Relaxed structures: Ti3Ta3Al2C4

In Ti3Ta3Al2C4, every Ta atom was replaced by V, Nb or Mo. Each began in the structure of Ti3Ta3Al2C4, and the atoms and the lattice relaxed within its symmetry.

Ti3Ta3Al2C4 (P3m1), relaxed in PBE (GPAW):
{"group": "P3m1", "cell": {"a": 3.113, "c": 18.746}, "sites": [["Al", "1a", 0, 0, 0.2481], ["Al", "1a", 0, 0, 0.7514], ["C", "1b", "1/3", "2/3", 0.065], ["C", "1b", "1/3", "2/3", 0.4317], ["C", "1c", "2/3", "1/3", 0.5736], ["C", "1c", "2/3", "1/3", 0.9288], ["Ta", "1a", 0, 0, 0.5018], ["Ta", "1c", "2/3", "1/3", 0.1289], ["Ta", "1c", "2/3", "1/3", 0.3673], ["Ti", "1a", 0, 0, 0.9987], ["Ti", "1b", "1/3", "2/3", 0.6323], ["Ti", "1b", "1/3", "2/3", 0.8723]]}

Ti3V3Al2C4 (P3m1), relaxed in r2SCAN (VASP):
{"group": "P3m1", "cell": {"a": 2.998, "c": 18.106}, "sites": [["Al", "1a", 0, 0, 0.2528], ["Al", "1a", 0, 0, 0.747], ["C", "1b", "1/3", "2/3", 0.0785], ["C", "1b", "1/3", "2/3", 0.4262], ["C", "1c", "2/3", "1/3", 0.5599], ["C", "1c", "2/3", "1/3", 0.9344], ["Ti", "1a", 0, 0, 0.0065], ["Ti", "1b", "1/3", "2/3", 0.622], ["Ti", "1b", "1/3", "2/3", 0.8731], ["V", "1a", 0, 0, 0.4934], ["V", "1c", "2/3", "1/3", 0.1354], ["V", "1c", "2/3", "1/3", 0.3709]]}

Ti3Mo3Al2C4 (P3m1), relaxed in r2SCAN (VASP):
{"group": "P3m1", "cell": {"a": 3.034, "c": 18.675}, "sites": [["Al", "1a", 0, 0, 0.2477], ["Al", "1a", 0, 0, 0.7513], ["C", "1b", "1/3", "2/3", 0.0689], ["C", "1b", "1/3", "2/3", 0.4286], ["C", "1c", "2/3", "1/3", 0.5701], ["C", "1c", "2/3", "1/3", 0.9314], ["Mo", "1a", 0, 0, 0.502], ["Mo", "1c", "2/3", "1/3", 0.1312], ["Mo", "1c", "2/3", "1/3", 0.3646], ["Ti", "1a", 0, 0, 0.0023], ["Ti", "1b", "1/3", "2/3", 0.6295], ["Ti", "1b", "1/3", "2/3", 0.8724]]}

Ti3Mo3Al2C4 (P3m1), relaxed in PBE (GPAW):
{"group": "P3m1", "cell": {"a": 3.041, "c": 18.697}, "sites": [["Al", "1a", 0, 0, 0.2478], ["Al", "1a", 0, 0, 0.7512], ["C", "1b", "1/3", "2/3", 0.0691], ["C", "1b", "1/3", "2/3", 0.4287], ["C", "1c", "2/3", "1/3", 0.5696], ["C", "1c", "2/3", "1/3", 0.9316], ["Mo", "1a", 0, 0, 0.5018], ["Mo", "1c", "2/3", "1/3", 0.131], ["Mo", "1c", "2/3", "1/3", 0.365], ["Ti", "1a", 0, 0, 0.0024], ["Ti", "1b", "1/3", "2/3", 0.629], ["Ti", "1b", "1/3", "2/3", 0.8727]]}

Ti3V3Al2C4 (P3m1), held on the lattice of Ti3Ta3Al2C4, relaxed in r2SCAN (VASP):
{"group": "P3m1", "cell": {"a": 3.101, "c": 18.707}, "sites": [["Al", "1a", 0, 0, 0.2527], ["Al", "1a", 0, 0, 0.7469], ["C", "1b", "1/3", "2/3", 0.0776], ["C", "1b", "1/3", "2/3", 0.4269], ["C", "1c", "2/3", "1/3", 0.5587], ["C", "1c", "2/3", "1/3", 0.9357], ["Ti", "1a", 0, 0, 0.0071], ["Ti", "1b", "1/3", "2/3", 0.6175], ["Ti", "1b", "1/3", "2/3", 0.8776], ["V", "1a", 0, 0, 0.493], ["V", "1c", "2/3", "1/3", 0.1315], ["V", "1c", "2/3", "1/3", 0.3746]]}

Ti3V3Al2C4 (P3m1), held on the lattice of Ti3Ta3Al2C4, relaxed in PBE (GPAW):
{"group": "P3m1", "cell": {"a": 3.113, "c": 18.746}, "sites": [["Al", "1a", 0, 0, 0.2525], ["Al", "1a", 0, 0, 0.7472], ["C", "1b", "1/3", "2/3", 0.077], ["C", "1b", "1/3", "2/3", 0.4271], ["C", "1c", "2/3", "1/3", 0.5589], ["C", "1c", "2/3", "1/3", 0.9358], ["Ti", "1a", 0, 0, 0.0072], ["Ti", "1b", "1/3", "2/3", 0.6173], ["Ti", "1b", "1/3", "2/3", 0.8783], ["V", "1a", 0, 0, 0.493], ["V", "1c", "2/3", "1/3", 0.131], ["V", "1c", "2/3", "1/3", 0.3747]]}
